Relaxed structures: AsP

Films of AsP with (11-20) faces were cut to different thicknesses. Each has the bulk's composition, and bare surfaces. The in-plane lattice was held at the bulk's, and all atoms relaxed.

The (11-20) surface of AsP (R3m), 9.1 Å film, relaxed in PBEsol:
10
Lattice="5.2789 -0.0006 0 -0.2732 3.8185 0 0 0 20.26" pbc="T T F"
P 3.755 0.097 6.578
As 1.249 3.777 6.595
P 1.111 1.729 8.196
As 3.95 1.805 8.201
As 1.458 0.171 10.13
P 3.713 0.283 10.13
P 1.111 1.729 12.064
As 3.95 1.805 12.059
P 3.755 0.097 13.682
As 1.249 3.777 13.665

The (11-20) surface of AsP (R3m), 12.7 Å film, relaxed in PBEsol:
14
Lattice="5.2789 -0.0006 0 -0.2732 3.8185 0 0 0 23.8899" pbc="T T F"
P 3.785 0.091 6.595
As 1.25 3.774 6.565
P 1.044 2.021 8.148
As 3.902 2.074 8.145
As 1.257 3.551 10.164
P 3.546 3.712 10.173
P 1.027 1.93 11.945
As 3.9 1.986 11.945
As 1.257 3.551 13.726
P 3.546 3.712 13.717
P 1.044 2.021 15.742
As 3.902 2.074 15.745
P 3.785 0.091 17.295
As 1.25 3.774 17.325

The (11-20) surface of AsP (R3m), 16.3 Å film, relaxed in PBEsol:
18
Lattice="5.2789 -0.0006 0 -0.2732 3.8185 0 0 0 27.5199" pbc="T T F"
P 3.803 0.111 6.575
As 1.248 3.813 6.624
As 3.935 1.927 8.119
P 1.065 2.001 8.164
P 3.795 0.084 10.165
As 1.217 3.652 10.196
As 3.922 1.806 11.897
P 1.051 1.942 11.914
P 3.783 0.07 13.76
As 1.198 3.621 13.76
As 3.922 1.806 15.622
P 1.051 1.942 15.606
As 1.217 3.652 17.324
P 3.795 0.084 17.355
As 3.935 1.927 19.4
P 1.065 2.001 19.356
P 3.803 0.111 20.945
As 1.248 3.813 20.896
